Relaxed structures: AsO2

Sheets with different numbers of (100) layers were taken from layered AsO2, stacked as in the bulk. Each sheet stands free in vacuum, and its atoms and in-plane lattice relaxed.

AsO2 (Pnma), relaxed in HSE06+D3 (VASP):
{"group": "Pnma", "cell": {"a": 8.751, "b": 5.249, "c": 7.317}, "sites": [["As", "4c", 0.0766, 0.25, 0.1728], ["As", "4c", 0.2363, 0.75, 0.303], ["O", "4c", 0.0861, 0.75, 0.9368], ["O", "4c", 0.2449, 0.25, 0.0502], ["O", "8d", 0.0931, 0.5044, 0.3187]]}

AsO2 (Pnma), relaxed in rev-vdW-DF2 (VASP):
{"group": "Pnma", "cell": {"a": 8.499, "b": 5.334, "c": 7.26}, "sites": [["As", "4c", 0.0689, 0.25, 0.1696], ["As", "4c", 0.23, 0.75, 0.2966], ["O", "4c", 0.0992, 0.75, 0.9485], ["O", "4c", 0.2499, 0.75, 0.5536], ["O", "8d", 0.0786, 0.505, 0.3206]]}

AsO2 (Pnma), relaxed in r2SCAN+D3(BJ) (VASP):
{"group": "Pnma", "cell": {"a": 8.48, "b": 5.254, "c": 7.263}, "sites": [["As", "4c", 0.0722, 0.25, 0.1726], ["As", "4c", 0.2334, 0.75, 0.3038], ["O", "4c", 0.0939, 0.75, 0.944], ["O", "4c", 0.2497, 0.25, 0.055], ["O", "8d", 0.0844, 0.5048, 0.3208]]}

A sheet of AsO2 (Pnma), 1 layer, relaxed in HSE06+D3 (VASP):
12
Lattice="5.3086 0 0 0 6.7565 0 0 0 18.9353" pbc="T T F"
O 3.981 0.01 6.721
As 3.981 5.62 7.846
O 0.009 4.518 7.926
O 2.646 4.518 7.926
As 1.327 4.659 9.145
O 1.327 2.886 9.447
O 3.981 6.264 9.488
As 3.981 1.28 9.791
O 2.663 1.14 11.01
O 5.3 1.14 11.01
As 1.327 2.242 11.089
O 1.327 3.389 12.215

A sheet of AsO2 (Pnma), 1 layer, relaxed in rev-vdW-DF2 (VASP):
12
Lattice="5.3634 0 0 0 6.843 0 0 0 18.9353" pbc="T T F"
O 4.023 0.03 6.691
As 4.023 5.7 7.826
O 0.012 4.564 7.897
O 2.67 4.564 7.897
As 1.341 4.727 9.153
O 1.341 2.91 9.423
O 4.023 6.331 9.512
As 4.023 1.306 9.783
O 2.693 1.143 11.038
O 5.352 1.143 11.038
As 1.341 2.279 11.109
O 1.341 3.451 12.245

A sheet of AsO2 (Pnma), 1 layer, relaxed in r2SCAN+D3(BJ) (VASP):
12
Lattice="5.3096 0 0 0 6.7436 0 0 0 18.9353" pbc="T T F"
O 3.982 0.017 6.708
As 3.982 5.614 7.842
O 0.01 4.501 7.921
O 2.645 4.501 7.921
As 1.327 4.659 9.147
O 1.327 2.877 9.44
O 3.982 6.249 9.496
As 3.982 1.288 9.789
O 2.665 1.129 11.014
O 5.3 1.129 11.014
As 1.327 2.242 11.093
O 1.327 3.388 12.228

A sheet of AsO2 (Pnma), 2 layers, relaxed in HSE06+D3 (VASP):
24
Lattice="5.2592 0 0 0 7.3161 0 0 0 23.1853" pbc="T T F"
O 3.944 7.12 6.581
As 3.944 6.109 7.83
O 0.021 5.02 7.991
O 2.609 5.02 7.991
As 1.315 5.084 9.229
O 1.315 3.279 9.406
O 3.944 6.947 9.375
As 3.944 1.429 9.501
O 2.635 1.327 10.736
O 5.254 1.327 10.736
As 1.315 2.415 10.902
O 3.944 4.093 10.866
O 1.315 3.224 12.319
As 3.944 4.901 12.284
O 0.005 5.989 12.45
O 2.625 5.989 12.45
As 1.315 5.887 13.684
O 1.315 0.369 13.81
O 3.944 4.037 13.779
As 3.944 2.232 13.956
O 2.65 2.296 15.194
O 5.238 2.296 15.194
As 1.315 1.207 15.355
O 1.315 0.196 16.604

A sheet of AsO2 (Pnma), 2 layers, relaxed in rev-vdW-DF2 (VASP):
24
Lattice="5.3315 0 0 0 7.2287 0 0 0 23.1853" pbc="T T F"
O 3.999 7.171 6.661
As 3.999 6.059 7.857
O 0.024 4.93 7.952
O 2.642 4.93 7.952
As 1.333 5.036 9.224
O 1.333 3.188 9.415
O 3.999 6.815 9.482
As 3.999 1.434 9.612
O 3.999 3.953 10.786
O 2.672 1.275 10.881
O 5.325 1.275 10.881
As 1.333 2.394 10.99
As 3.999 4.835 12.195
O 0.007 5.954 12.304
O 2.659 5.954 12.304
O 1.333 3.276 12.399
As 1.333 5.795 13.573
O 1.333 0.414 13.703
O 3.999 4.041 13.77
As 3.999 2.193 13.961
O 2.689 2.299 15.233
O 5.308 2.299 15.233
As 1.333 1.17 15.328
O 1.333 0.058 16.524

A sheet of AsO2 (Pnma), 2 layers, relaxed in r2SCAN+D3(BJ) (VASP):
24
Lattice="5.2641 0 0 0 7.2181 0 0 0 23.1853" pbc="T T F"
O 3.948 7.087 6.675
As 3.948 6.025 7.89
O 0.022 4.921 8.009
O 2.61 4.921 8.009
As 1.316 5.007 9.255
O 1.316 3.195 9.438
O 3.948 6.81 9.472
As 3.948 1.404 9.593
O 2.639 1.283 10.837
O 5.257 1.283 10.837
O 3.948 3.981 10.818
As 1.316 2.38 10.969
As 3.948 4.838 12.217
O 0.007 5.935 12.348
O 2.625 5.935 12.348
O 1.316 3.237 12.368
As 1.316 5.814 13.592
O 1.316 0.408 13.713
O 3.948 4.023 13.747
As 3.948 2.211 13.931
O 2.654 2.297 15.176
O 5.242 2.297 15.176
As 1.316 1.193 15.296
O 1.316 0.131 16.51
